Tetragonal K6Mn2O5 from first principles

The starting structure is that of K6Co2O5 (P42/mnm), with Co replaced by Mn.

VASP relaxed the atoms and the lattice in PBE+U, with PBE PAW potentials (O, K_sv, Mn_pv), a 520 eV cutoff, Gaussian smearing of 0.05 eV, U = 3.9 eV on Mn d and 3×3×2 k-points along the computed cell's own vectors. r2SCAN was run once at that geometry, with no U, from the same starting spins. The spins are collinear and spin–orbit coupling is left out, so no moment has an orbital part. An atom's moment is the part within a sphere round it, so the atoms' moments needn't add up to the cell's. In a test, such moments on V to Ni lay typically 0.2 to 0.4 μB from measured ordered moments. In a test, a search of spin orders like the one below ended with antiparallel spins for three in four known antiferromagnets, and with parallel ones for seven in eight ferromagnets.

Computing times, on virtual CPUs of a shared server
Method | k-points | Work | Runs | Total CPU time
PBE+U (VASP) | 3×3×2 | 1 cell of 26 atoms, relaxed | 7 | 2.9 h
r2SCAN (VASP) | 3×3×2 | 1 cell of 26 atoms, fixed geometry | 1 | 50 min
A total includes any relaxation, mostly from another method's geometry, and further runs for band edges, spin states, other properties or references, whose cells and meshes can differ.

The PBE+U formation energy is against the pure elements, each relaxed by the same method but with no U on Mn. It includes the fitted corrections of Wang et al. (2021) that the Materials Project uses: −0.687 eV for each O and −1.668 eV for each Mn. In a test on known compounds, such values lay typically 0.05 eV per atom from measured enthalpies, and over 0.18 in one case of ten. It doesn't show whether the crystal is stable against other compounds.

The crystal is tetragonal (P42/mnm). Its 26-atom cell in fractional coordinates:
a, b, c = 6.834, 6.834, 12.288 Å; α, β, γ = 90°, 90°, 90°
O 0 0 0.5
O 0.5 0.5 0
O 0.7987 0.7987 0.1412
O 0.7013 0.2987 0.3588
O 0.7987 0.7987 0.8588
O 0.7013 0.2987 0.6412
O 0.2013 0.2013 0.1412
O 0.2013 0.2013 0.8588
O 0.2987 0.7013 0.6412
O 0.2987 0.7013 0.3588
K 0.5 0.5 0.781
K 0 0 0.281
K 0 0 0.719
K 0.5 0.5 0.219
K 0.8331 0.1669 0
K 0.1669 0.8331 0
K 0.3331 0.3331 0.5
K 0.6669 0.6669 0.5
K 0.5 0 0.75
K 0 0.5 0.25
K 0 0.5 0.75
K 0.5 0 0.25
Mn 0.2057 0.7943 0.5
Mn 0.7057 0.7057 0
Mn 0.7943 0.2057 0.5
Mn 0.2943 0.2943 0

Spin moments in μB, in the same order of atoms:
PBE+U: 0.00 0.00 0.02 −0.02 0.02 −0.02 −0.02 −0.02 0.02 0.02 0.00 0.00 0.00 0.00 0.00 0.00 0.00 0.00 0.00 0.00 0.00 0.00 4.40 4.40 −4.40 −4.40
r2SCAN: 0.00 0.00 0.06 −0.06 0.06 −0.06 −0.06 −0.06 0.06 0.06 0.00 0.00 0.00 0.00 0.00 0.00 0.00 0.00 0.00 0.00 0.00 0.00 4.21 4.21 −4.21 −4.21

Property | Method and value
Net spin moment of the 26-atom cell | PBE+U gives 0.00 μB, r2SCAN gives 0.00 μB
Formation energy | PBE+U gives −1.526 eV/atom
Volume | PBE+U gives 22.07 Å³ per atom

In PBE+U the state given has antiparallel spins that cancel, and a gap at the computed k-points. Its spins started with sizes of 5 μB on Mn. The crystal was first relaxed from a start with parallel spins, and two other patterns of signs were then tried at that geometry. The lower lay 30 meV per atom of Mn below the first state, so it was relaxed in its turn and is the one given. The first had parallel spins, with a net moment of 19.89 μB for this cell. An order that wasn't tried may lie lower. The relaxation kept the symmetry of the atoms and their starting spins. Any distortions of under 0.02 Å were then averaged out.